Relaxed structures: Sb2Te3

Sheets with different numbers of (100) layers were taken from layered Sb2Te3, stacked as in the bulk. Each sheet stands free in vacuum, and its atoms and in-plane lattice relaxed.

A sheet of Sb2Te3 (Pnma), 2 layers, relaxed in PBE+D3(BJ) (Quantum ESPRESSO):
20
Lattice="11.2772 0 0 0 4.202 0 0 0 24.7139" pbc="T T F"
Te 9.172 3.152 5.875
Te 5.875 1.051 6.902
Sb 10.742 1.051 7.19
Te 1.701 3.152 8.318
Sb 7.358 3.152 8.323
Sb 3.827 1.051 9.297
Te 9.44 1.051 9.726
Te 5.382 3.152 10.686
Sb 0.504 3.152 10.897
Te 2.384 1.051 11.87
Te 8.023 3.152 12.844
Sb 6.143 1.051 13.817
Te 11.021 1.051 14.027
Te 3.801 3.152 14.988
Sb 9.465 3.152 15.417
Sb 1.72 1.051 16.391
Te 7.34 1.051 16.395
Sb 5.104 3.152 17.524
Te 0.236 3.152 17.812
Te 3.533 1.051 18.839
